Computed properties of NbCo6Ge4Si2 (P-6m2)

This crystal was built from HfCo6Ge4Si2 (P-6m2; itself made from HfCo6Ge6 by substitution) by replacing Hf by Nb.

How was it computed?
VASP relaxed the cell in r2SCAN, with PBE PAW potentials (Si, Co, Ge_d, Nb_sv), a 500 eV cutoff, Gaussian smearing of 0.1 eV. That geometry also served for TPSS (VASP). A copy was also relaxed with PBEsol (GPAW) and the machine-learned potential PET-OMat-S.

Computing times, on virtual CPUs of a shared Intel Xeon server
Method | k-points | One run
r2SCAN (VASP) | 8×8×4 | not given
r2SCAN (GPAW) | 8×8×4 | 2.5 min on 8 CPUs
PBEsol (GPAW) | 8×8×4 | 2.1 min on 4 CPUs
TPSS (VASP) | 8×8×4 | not given
PET-OMat-S | n/a | under 1 s on 1 CPU
One run is the wall time to compute the 13-atom cell from scratch, at fixed geometry with those k-points, plus any analysis of its bands, orbitals and charges, which differs between methods.

The properties listed below are for a state with no moment on Co. The density of states is a broadened average over interpolated bands, and can be 20% or more from the value at the Fermi level itself.

Where are the atoms?
The crystal is hexagonal (P-6m2). Its primitive cell in extended XYZ format, in Å:
13
Lattice="0 -4.2722 2.4666 0 4.2722 2.4666 -7.5568 0 0" pbc="T T T"
Si 0 -1.424 2.467
Si -3.778 -1.424 2.467
Co -5.675 -0.019 2.467
Co -5.675 -2.127 1.249
Co -5.675 -2.127 3.684
Co -1.882 -0.019 2.467
Co -1.882 -2.127 1.249
Co -1.882 -2.127 3.684
Ge 0 1.424 2.467
Ge -3.778 1.424 2.467
Ge -5.01 0 0
Ge -2.546 0 0
Nb 0 0 0

What does the calculation predict?
Property | r2SCAN | PBEsol | PET-OMat-S | TPSS
Formation energy (eV/atom) | −0.236 | −0.431 | −0.337 | n/a
Volume per atom (Å³) | 12.25 | 12.23 | 12.65 | n/a
Bulk modulus (GPa) | n/a | n/a | 181 | n/a
Density of states within 0.4 eV of E_F (states/eV per atom) | 0.59 | 0.74 | n/a | 0.67

It has no band gap in r2SCAN, and the states at the Fermi level are mainly Co d.

What is known of its stability?
At 0 K, PET-OMat-S finds it unstable, with imaginary vibration at the zone centre (down to 81i cm⁻¹).